Relaxed structures: LiNbPtZn

In LiNbPtZn, every Nb atom was replaced by V or Ta. Each began in the structure of LiNbPtZn, and the atoms and the lattice relaxed within its symmetry.

LiNbPtZn (F-43m), relaxed in SCAN (GPAW):
{"group": "F-43m", "cell": {"a": 6.095}, "sites": [["Li", "4a", 0, 0, 0], ["Nb", "4c", 0.25, 0.25, 0.25], ["Pt", "4b", 0, 0, 0.5], ["Zn", "4d", 0.25, 0.25, 0.75]]}

LiVPtZn (F-43m), relaxed in SCAN (GPAW):
{"group": "F-43m", "cell": {"a": 5.922}, "sites": [["Li", "4a", 0, 0, 0], ["Pt", "4b", 0, 0, 0.5], ["V", "4c", 0.25, 0.25, 0.25], ["Zn", "4d", 0.25, 0.25, 0.75]]}

LiTaPtZn (F-43m), relaxed in SCAN (GPAW):
{"group": "F-43m", "cell": {"a": 6.076}, "sites": [["Li", "4a", 0, 0, 0], ["Pt", "4b", 0, 0, 0.5], ["Ta", "4c", 0.25, 0.25, 0.25], ["Zn", "4d", 0.25, 0.25, 0.75]]}

LiVPtZn (F-43m), held on the lattice of LiNbPtZn, relaxed in r2SCAN (VASP):
{"group": "F-43m", "cell": {"a": 6.151}, "sites": [["Li", "4a", 0, 0, 0], ["Pt", "4b", 0, 0, 0.5], ["V", "4c", 0.25, 0.25, 0.25], ["Zn", "4d", 0.25, 0.25, 0.75]]}

LiVPtZn (F-43m), held on the lattice of LiNbPtZn, relaxed in SCAN (GPAW):
{"group": "F-43m", "cell": {"a": 6.095}, "sites": [["Li", "4a", 0, 0, 0], ["Pt", "4b", 0, 0, 0.5], ["V", "4c", 0.25, 0.25, 0.25], ["Zn", "4d", 0.25, 0.25, 0.75]]}
